Relaxed structures: MgZr2Ti

In MgZr2Ti, every Mg atom was replaced by Al, Zn or In. Each began in the structure of MgZr2Ti, and the atoms and the lattice relaxed within its symmetry.

MgZr2Ti (P4/mmm), relaxed in WC (GPAW):
{"group": "P4/mmm", "cell": {"a": 3.017, "c": 9.172}, "sites": [["Mg", "1a", 0, 0, 0], ["Ti", "1b", 0, 0, 0.5], ["Zr", "2h", 0.5, 0.5, 0.2748]]}

MgZr2Ti (P4/mmm), relaxed in OFR2 (VASP):
{"group": "P4/mmm", "cell": {"a": 3.024, "c": 9.238}, "sites": [["Mg", "1a", 0, 0, 0], ["Ti", "1b", 0, 0, 0.5], ["Zr", "2h", 0.5, 0.5, 0.274]]}

MgZr2Ti (P4/mmm), relaxed in LDA (CP2K):
{"group": "P4/mmm", "cell": {"a": 2.979, "c": 9.198}, "sites": [["Mg", "1a", 0, 0, 0], ["Ti", "1b", 0, 0, 0.5], ["Zr", "2h", 0.5, 0.5, 0.2774]]}

AlZr2Ti (P4/mmm), relaxed in PBEsol (our DFT code):
{"group": "P4/mmm", "cell": {"a": 3.041, "c": 8.346}, "sites": [["Al", "1a", 0, 0, 0], ["Ti", "1b", 0, 0, 0.5], ["Zr", "2h", 0.5, 0.5, 0.2477]]}

AlZr2Ti (P4/mmm), relaxed in WC (GPAW):
{"group": "P4/mmm", "cell": {"a": 3.042, "c": 8.351}, "sites": [["Al", "1a", 0, 0, 0], ["Ti", "1b", 0, 0, 0.5], ["Zr", "2h", 0.5, 0.5, 0.2473]]}

AlZr2Ti (P4/mmm), relaxed in OFR2 (VASP):
{"group": "P4/mmm", "cell": {"a": 3.056, "c": 8.371}, "sites": [["Al", "1a", 0, 0, 0], ["Ti", "1b", 0, 0, 0.5], ["Zr", "2h", 0.5, 0.5, 0.2463]]}

AlZr2Ti (P4/mmm), relaxed in LDA (CP2K):
{"group": "P4/mmm", "cell": {"a": 3.01, "c": 8.264}, "sites": [["Al", "1a", 0, 0, 0], ["Ti", "1b", 0, 0, 0.5], ["Zr", "2h", 0.5, 0.5, 0.2479]]}

ZnZr2Ti (P4/mmm), relaxed in WC (GPAW):
{"group": "P4/mmm", "cell": {"a": 3.068, "c": 8.01}, "sites": [["Ti", "1b", 0, 0, 0.5], ["Zn", "1a", 0, 0, 0], ["Zr", "2h", 0.5, 0.5, 0.2426]]}

ZnZr2Ti (P4/mmm), relaxed in OFR2 (VASP):
{"group": "P4/mmm", "cell": {"a": 3.112, "c": 7.89}, "sites": [["Ti", "1b", 0, 0, 0.5], ["Zn", "1a", 0, 0, 0], ["Zr", "2h", 0.5, 0.5, 0.2403]]}

ZnZr2Ti (P4/mmm), relaxed in LDA (CP2K) (doubtful: it relaxed to a cell whose proportions differ from the given one's by over 8%):
{"group": "P4/mmm", "cell": {"a": 3.004, "c": 8.096}, "sites": [["Ti", "1b", 0, 0, 0.5], ["Zn", "1a", 0, 0, 0], ["Zr", "2h", 0.5, 0.5, 0.2442]]}

InZr2Ti (P4/mmm), relaxed in PBEsol (our DFT code):
{"group": "P4/mmm", "cell": {"a": 3.043, "c": 8.919}, "sites": [["In", "1a", 0, 0, 0], ["Ti", "1b", 0, 0, 0.5], ["Zr", "2h", 0.5, 0.5, 0.2664]]}

InZr2Ti (P4/mmm), relaxed in WC (GPAW):
{"group": "P4/mmm", "cell": {"a": 3.048, "c": 8.875}, "sites": [["In", "1a", 0, 0, 0], ["Ti", "1b", 0, 0, 0.5], ["Zr", "2h", 0.5, 0.5, 0.2649]]}

InZr2Ti (P4/mmm), relaxed in OFR2 (VASP):
{"group": "P4/mmm", "cell": {"a": 3.056, "c": 8.958}, "sites": [["In", "1a", 0, 0, 0], ["Ti", "1b", 0, 0, 0.5], ["Zr", "2h", 0.5, 0.5, 0.2655]]}

InZr2Ti (P4/mmm), relaxed in LDA (CP2K):
{"group": "P4/mmm", "cell": {"a": 3.014, "c": 8.834}, "sites": [["In", "1a", 0, 0, 0], ["Ti", "1b", 0, 0, 0.5], ["Zr", "2h", 0.5, 0.5, 0.2666]]}

AlZr2Ti (P4/mmm), held on the lattice of MgZr2Ti, relaxed in r2SCAN (our DFT code):
{"group": "P4/mmm", "cell": {"a": 3.038, "c": 9.375}, "sites": [["Al", "1a", 0, 0, 0], ["Ti", "1b", 0, 0, 0.5], ["Zr", "2h", 0.5, 0.5, 0.2518]]}

AlZr2Ti (P4/mmm), held on the lattice of MgZr2Ti, relaxed in PBEsol (our DFT code):
{"group": "P4/mmm", "cell": {"a": 3.012, "c": 9.218}, "sites": [["Al", "1a", 0, 0, 0], ["Ti", "1b", 0, 0, 0.5], ["Zr", "2h", 0.5, 0.5, 0.2532]]}

AlZr2Ti (P4/mmm), held on the lattice of MgZr2Ti, relaxed in WC (GPAW):
{"group": "P4/mmm", "cell": {"a": 3.017, "c": 9.174}, "sites": [["Al", "1a", 0, 0, 0], ["Ti", "1b", 0, 0, 0.5], ["Zr", "2h", 0.5, 0.5, 0.2512]]}

AlZr2Ti (P4/mmm), held on the lattice of MgZr2Ti, relaxed in OFR2 (VASP):
{"group": "P4/mmm", "cell": {"a": 3.024, "c": 9.238}, "sites": [["Al", "1a", 0, 0, 0], ["Ti", "1b", 0, 0, 0.5], ["Zr", "2h", 0.5, 0.5, 0.2515]]}

AlZr2Ti (P4/mmm), held on the lattice of MgZr2Ti, relaxed in LDA (CP2K):
{"group": "P4/mmm", "cell": {"a": 2.979, "c": 9.198}, "sites": [["Al", "1a", 0, 0, 0], ["Ti", "1b", 0, 0, 0.5], ["Zr", "2h", 0.5, 0.5, 0.2535]]}
